IrPtCuAl6 (P4mm)

IrPtCuAl6 was derived from RhPtCuAl6 (P4mm; itself made from Al2Cu by substitution) by replacing Rh by Ir.

How was it computed?
VASP relaxed the cell in r2SCAN, with PBE PAW potentials (Al, Cu, Ir, Pt), a 500 eV cutoff, Gaussian smearing of 0.1 eV. That geometry also served for the hybrid HSE06 (VASP). A copy was also relaxed with PBEsol (Quantum ESPRESSO).

Computing times, on virtual CPUs of a shared Intel Xeon server
Method | k-points | One run
r2SCAN (VASP) | 8×8×4 | not given
r2SCAN (GPAW) | 8×8×4 | 3.3 min on 8 CPUs
PBEsol (Quantum ESPRESSO) | 8×8×4 | not given
TASK (VASP) | 8×8×4 | not given
rSCAN (GPAW) | 8×8×4 | 2.9 min on 4 CPUs
HSE06 (VASP) | 8×8×4 | not given
HSE12s (VASP) | 8×8×4 | not given
One run is the wall time to compute the 9-atom cell from scratch, at fixed geometry with those k-points, plus any analysis of its bands, orbitals and charges, which differs between methods. HSE06 (VASP) takes its exact exchange from every second k-point along each axis.

A machine-learned potential finds that this structure, once disturbed, distorts and gains at least 29 meV per atom. HSE06 tends to make a metal's bands too wide and its moments too large, so a GGA is often nearer to measurement. The density of states is a broadened average over interpolated bands, and can be 20% or more from the value at the Fermi level itself.

Where are the atoms?
The crystal is tetragonal (P4mm). Its primitive cell in JSON:
{"lattice_angstrom": [[4.2551, 0.0, 0.0], [0.0, 4.2551, 0.0], [0.0, 0.0, 8.3836]], "species": ["Al", "Al", "Al", "Al", "Al", "Al", "Cu", "Ir", "Pt"], "fractional": [[0.5, 0.0, 0.162], [0.0, 0.5, 0.162], [0.5, 0.0, 0.5055], [0.0, 0.5, 0.5055], [0.5, 0.0, 0.8316], [0.0, 0.5, 0.8316], [0.0, 0.0, 0.6686], [0.0, 0.0, 0.9923], [0.0, 0.0, 0.3408]]}

What does the calculation predict?
Formation energy (eV/atom): r2SCAN gives −0.489, PBEsol gives −0.414
Volume per atom (Å³): r2SCAN gives 16.87, PBEsol gives 16.77
Density of states at E_F (states/eV per atom): r2SCAN gives 0.39, HSE06 gives 0.31, PBEsol gives 0.43

It has no band gap in r2SCAN. It has none in HSE06 or HSE12s either.

What is known of its stability?
At 0 K, the machine-learned potential MACE-MPA-0 finds it unstable, with imaginary vibration in a supercell of 36 atoms (down to 61i cm⁻¹).